Relaxed structures: HfSn2S5Se

Hydrostatic pressure was applied to HfSn2S5Se. The atoms and the lattice relaxed at each pressure.

HfSn2S5Se (Cm), at 0.5 GPa, relaxed in r2SCAN+rVV10 (VASP):
{"group": "Cm", "cell": {"a": 13.55, "b": 3.664, "c": 8.646, "beta": 104.49}, "sites": [["Hf", "2a", 0.3275, 0, 0.6743], ["S", "2a", 0.0223, 0.5, 0.8037], ["S", "2a", 0.1393, 0, 0.5268], ["S", "2a", 0.193, 0, 0.1381], ["S", "2a", 0.3054, 0.5, 0.8624], ["S", "2a", 0.4749, 0, 0.1915], ["Se", "2a", 0.3674, 0.5, 0.4714], ["Sn", "2a", 0.0023, 0, 0.9991], ["Sn", "2a", 0.1679, 0.5, 0.3327]]}

HfSn2S5Se (Cm), at 0.5 GPa, relaxed in rev-vdW-DF2 (VASP):
{"group": "Cm", "cell": {"a": 13.469, "b": 3.677, "c": 8.602, "beta": 103.57}, "sites": [["Hf", "2a", 0.3255, 0, 0.6757], ["S", "2a", 0.0223, 0.5, 0.7982], ["S", "2a", 0.1374, 0, 0.5302], ["S", "2a", 0.196, 0, 0.1357], ["S", "2a", 0.3028, 0.5, 0.8642], ["S", "2a", 0.4735, 0, 0.193], ["Se", "2a", 0.3699, 0.5, 0.4715], ["Sn", "2a", 0.0036, 0, 0.9982], ["Sn", "2a", 0.169, 0.5, 0.3333]]}

HfSn2S5Se (Cm), at 1 GPa, relaxed in r2SCAN+rVV10 (VASP):
{"group": "Cm", "cell": {"a": 13.431, "b": 3.657, "c": 8.593, "beta": 104.01}, "sites": [["Hf", "2a", 0.3276, 0, 0.6744], ["S", "2a", 0.0233, 0.5, 0.8025], ["S", "2a", 0.1384, 0, 0.528], ["S", "2a", 0.1939, 0, 0.1374], ["S", "2a", 0.3045, 0.5, 0.8634], ["S", "2a", 0.4739, 0, 0.1921], ["Se", "2a", 0.3683, 0.5, 0.4703], ["Sn", "2a", 0.0024, 0, 0.9989], ["Sn", "2a", 0.1677, 0.5, 0.3329]]}

HfSn2S5Se (Cm), at 1 GPa, relaxed in rev-vdW-DF2 (VASP):
{"group": "Cm", "cell": {"a": 13.351, "b": 3.67, "c": 8.548, "beta": 103.09}, "sites": [["Hf", "2a", 0.3259, 0, 0.6757], ["S", "2a", 0.0235, 0.5, 0.797], ["S", "2a", 0.1366, 0, 0.5317], ["S", "2a", 0.1968, 0, 0.1352], ["S", "2a", 0.302, 0.5, 0.8651], ["S", "2a", 0.4724, 0, 0.1936], ["Se", "2a", 0.3707, 0.5, 0.4701], ["Sn", "2a", 0.0036, 0, 0.9979], ["Sn", "2a", 0.1686, 0.5, 0.3336]]}

HfSn2S5Se (Cm), at 1.5 GPa, relaxed in r2SCAN+rVV10 (VASP):
{"group": "Cm", "cell": {"a": 13.33, "b": 3.651, "c": 8.546, "beta": 103.62}, "sites": [["Hf", "2a", 0.3277, 0, 0.6744], ["S", "2a", 0.0242, 0.5, 0.8015], ["S", "2a", 0.1376, 0, 0.5291], ["S", "2a", 0.1947, 0, 0.1369], ["S", "2a", 0.3038, 0.5, 0.8643], ["S", "2a", 0.473, 0, 0.1926], ["Se", "2a", 0.369, 0.5, 0.4694], ["Sn", "2a", 0.0025, 0, 0.9987], ["Sn", "2a", 0.1676, 0.5, 0.3331]]}

HfSn2S5Se (Cm), at 1.5 GPa, relaxed in rev-vdW-DF2 (VASP):
{"group": "Cm", "cell": {"a": 13.249, "b": 3.663, "c": 8.501, "beta": 102.69}, "sites": [["Hf", "2a", 0.3261, 0, 0.6756], ["S", "2a", 0.0245, 0.5, 0.796], ["S", "2a", 0.1358, 0, 0.533], ["S", "2a", 0.1976, 0, 0.1348], ["S", "2a", 0.3012, 0.5, 0.8659], ["S", "2a", 0.4714, 0, 0.194], ["Se", "2a", 0.3715, 0.5, 0.469], ["Sn", "2a", 0.0037, 0, 0.9977], ["Sn", "2a", 0.1683, 0.5, 0.3338]]}
